Crystal record: HfMoTi2O8 (Cmmm)

HfMoTi2O8 was derived from HfNbTi2O8 (Cmmm; itself made from TiO2 by substitution) by replacing Nb by Mo.

GPAW relaxed the cell in PBEsol, with GPAW's PBE PAW data sets, plane waves to 800 eV, Gaussian smearing of 0.1 eV. That geometry also served for TPSS (VASP). A copy was also relaxed with the machine-learned potential SevenNet-l3i5.

Computing times, on virtual CPUs of a shared server
Method | k-points | One run
PBEsol (GPAW) | 7×7×5 | 2.6 min on 8 CPUs
TPSS (VASP) | 7×7×5 | not given
SevenNet-l3i5 | n/a | 1 s on 1 CPU
One run is the wall time to compute the 12-atom cell from scratch, at fixed geometry with those k-points, plus any analysis of its bands, orbitals and charges, which differs between methods.

A machine-learned potential finds that this structure, once disturbed, distorts and gains at least 5 meV per atom. The density of states is a broadened average over interpolated bands, and can be 20% or more from the value at the Fermi level itself. PBEsol often misses the gap of magnetic compounds like this one. The spins were started parallel, and another order may lie lower.

Property | PBEsol | SevenNet-l3i5 | TPSS
Formation energy (eV/atom) | −2.848 | n/a | n/a
Spin moment per atom (μB) | 0.17 | n/a | 0.17
Volume per atom (Å³) | 11.11 | 11.58 | n/a
Density of states within 0.4 eV of E_F (states/eV per atom) | 0.33 | n/a | 0.27

It has no band gap in PBEsol, and the states at the Fermi level are mainly Mo d and Ti d.

At 0 K, SevenNet-l3i5 finds it unstable, with imaginary vibration at the zone centre (down to 184i cm⁻¹).

Orthorhombic, Cmmm (No. 65), with a = 6.612 Å, b = 6.659 Å, c = 6.055 Å
O 4g (0.303, 0, 0), 8n (0, 0.204, 0.239), 4h (0.312, 0, 1/2)
Ti 4l (0, 1/2, 0.249)
Mo 2a (0, 0, 0)
Hf 2d (0, 0, 1/2)